Relaxed structures: InAlAs2

In InAlAs2, every In atom was replaced by Ga or Sb. Each began in the structure of InAlAs2, and the atoms and the lattice relaxed within its symmetry.

InAlAs2 (P3m1), relaxed in rSCAN (GPAW):
{"group": "P3m1", "cell": {"a": 4.148, "c": 6.842}, "sites": [["Al", "1b", "1/3", "2/3", 0.0003], ["As", "1a", 0, 0, 0.1105], ["As", "1b", "1/3", "2/3", 0.6414], ["In", "1a", 0, 0, 0.4968]]}

GaAlAs2 (P3m1), relaxed in LDA (GPAW):
{"group": "P3m1", "cell": {"a": 3.973, "c": 6.54}, "sites": [["Al", "1b", "1/3", "2/3", 0.0005], ["As", "1a", 0, 0, 0.1243], ["As", "1b", "1/3", "2/3", 0.6258], ["Ga", "1a", 0, 0, 0.4983]]}

GaAlAs2 (P3m1), relaxed in rSCAN (GPAW):
{"group": "P3m1", "cell": {"a": 4.005, "c": 6.596}, "sites": [["Al", "1b", "1/3", "2/3", 0.0005], ["As", "1a", 0, 0, 0.1241], ["As", "1b", "1/3", "2/3", 0.6262], ["Ga", "1a", 0, 0, 0.4983]]}

SbAlAs2 (P3m1), unstable to distortion according to a learned potential, relaxed in r2SCAN (VASP):
{"group": "P3m1", "cell": {"a": 3.973, "c": 8.558}, "sites": [["Al", "1b", "1/3", "2/3", 0.9891], ["As", "1a", 0, 0, 0.0662], ["As", "1b", "1/3", "2/3", 0.6816], ["Sb", "1a", 0, 0, 0.5122]]}

SbAlAs2 (P3m1), unstable to distortion according to a learned potential, relaxed in PBEsol (Quantum ESPRESSO):
{"group": "P3m1", "cell": {"a": 3.974, "c": 8.177}, "sites": [["Al", "1b", "1/3", "2/3", 0.9927], ["As", "1a", 0, 0, 0.081], ["As", "1b", "1/3", "2/3", 0.6758], ["Sb", "1a", 0, 0, 0.4994]]}

SbAlAs2 (P3m1), unstable to distortion according to a learned potential, relaxed in LDA (GPAW):
{"group": "P3m1", "cell": {"a": 3.947, "c": 8.033}, "sites": [["Al", "1b", "1/3", "2/3", 0.9936], ["As", "1a", 0, 0, 0.083], ["As", "1b", "1/3", "2/3", 0.6749], ["Sb", "1a", 0, 0, 0.4974]]}

SbAlAs2 (P3m1), unstable to distortion according to a learned potential, relaxed in rSCAN (GPAW):
{"group": "P3m1", "cell": {"a": 3.973, "c": 8.558}, "sites": [["Al", "1b", "1/3", "2/3", 0.9889], ["As", "1a", 0, 0, 0.0664], ["As", "1b", "1/3", "2/3", 0.6811], ["Sb", "1a", 0, 0, 0.5125]]}

GaAlAs2 (P3m1), held on the lattice of InAlAs2, relaxed in r2SCAN (VASP):
{"group": "P3m1", "cell": {"a": 4.151, "c": 6.848}, "sites": [["Al", "1b", "1/3", "2/3", 0.0006], ["As", "1a", 0, 0, 0.1239], ["As", "1b", "1/3", "2/3", 0.6258], ["Ga", "1a", 0, 0, 0.4987]]}

GaAlAs2 (P3m1), held on the lattice of InAlAs2, relaxed in PBEsol (Quantum ESPRESSO):
{"group": "P3m1", "cell": {"a": 4.146, "c": 6.829}, "sites": [["Al", "1b", "1/3", "2/3", 0.0006], ["As", "1a", 0, 0, 0.1242], ["As", "1b", "1/3", "2/3", 0.6253], ["Ga", "1a", 0, 0, 0.4988]]}

GaAlAs2 (P3m1), held on the lattice of InAlAs2, relaxed in LDA (GPAW):
{"group": "P3m1", "cell": {"a": 4.107, "c": 6.762}, "sites": [["Al", "1b", "1/3", "2/3", 0.0007], ["As", "1a", 0, 0, 0.1242], ["As", "1b", "1/3", "2/3", 0.6255], ["Ga", "1a", 0, 0, 0.4986]]}

GaAlAs2 (P3m1), held on the lattice of InAlAs2, relaxed in rSCAN (GPAW):
{"group": "P3m1", "cell": {"a": 4.148, "c": 6.842}, "sites": [["Al", "1b", "1/3", "2/3", 0.0007], ["As", "1a", 0, 0, 0.1239], ["As", "1b", "1/3", "2/3", 0.6259], ["Ga", "1a", 0, 0, 0.4985]]}
